Triclinic C7H8O2Te from first principles

C7H8O2Te was built from C7H8O2S (P-1) by replacing S by Te.

Method
The geometry is from HSE06+D3 (VASP, 520 eV cutoff) under symmetry constraints. Values from r2SCAN+D3(BJ) (our DFT code) follow a separate relaxation.

Computing times, on virtual CPUs of a shared AMD EPYC server
Method | k-points | One run
HSE06+D3 (VASP) | 2×2×2 | not given
r2SCAN+D3(BJ) (our DFT code) | 3×3×3 | 72 s on 1 CPU
OFR2 (VASP) | 3×3×3 | not given
DD-r2SCANH+SOC (our DFT code) | 2×2×2 | 3 min on 6 CPUs
One run is the wall time to compute the 36-atom cell from scratch, at fixed geometry with those k-points, plus any analysis of its bands, orbitals and charges, which differs between methods. One run of DD-r2SCANH+SOC (our DFT code) leaves out the run for its permittivity. Semilocal runs correct the energies, forces and stresses of HSE06+D3 (VASP) for a coarse k-mesh, and a single run's time leaves them out.

Spin-orbit coupling is left out of the properties listed below, though the crystal holds Te. The formation energy's elemental references include diamond-cubic C. HSE06+D3 (VASP): In tests on layered crystals, this functional mostly had a layer's own lattice within 1%, but put the layers 2 to 3% too far apart. The HSE06+D3 k-mesh is coarse, which can put its gap about 0.05 eV off.

Properties
Method | Band gap (eV) | Formation energy (eV/atom) | Volume per atom (Å³) | Harmonic-mean electron mass (m_e)
HSE06+D3 | 2.99 | n/a | 11.01 | 2.438
r2SCAN+D3(BJ) | 2.21 | −0.176 | 10.58 | 2.280

In HSE06+D3 the gap is nearly direct; the valence edge is mainly Te p and C p. The hybrid DD-r2SCANH+SOC in our DFT code disagrees on the band gap, giving 4.37 eV. The machine-learned potential MACE-MPA-0+D3(BJ) disagrees on the volume per atom, giving 11.97 Å³. TASK in the program GPAW has no result, as it didn't converge within the allowed steps.

Stability
At 0 K, rVV10 in our DFT code finds no imaginary vibration at the zone centre.

Structure
Triclinic, P-1 (No. 2), with a = 7.899 Å, b = 8.032 Å, c = 8.068 Å, α = 116.0°, β = 90.1°, γ = 117.1°
H 2i (0.080, 0.300, 0.197), 2i (0.332, 0.479, 0.242), 2i (0.164, 0.576, 0.277), 2i (0.567, 0.012, 0.787), 2i (0.173, 0.801, 0.131), 2i (0.294, 0.932, 0.002), 2i (0.723, 0.070, 0.549), 2i (0.274, 0.085, 0.795)
C 2i (0.247, 0.369, 0.539), 2i (0.230, 0.515, 0.493), 2i (0.198, 0.465, 0.289), 2i (0.257, 0.187, 0.431), 2i (0.291, 0.950, 0.144), 2i (0.270, 0.075, 0.524), 2i (0.269, 0.158, 0.711)
O 2i (0.760, 0.320, 0.380), 2i (0.256, 0.122, 0.246)
Te 2i (0.743, 0.567, 0.184)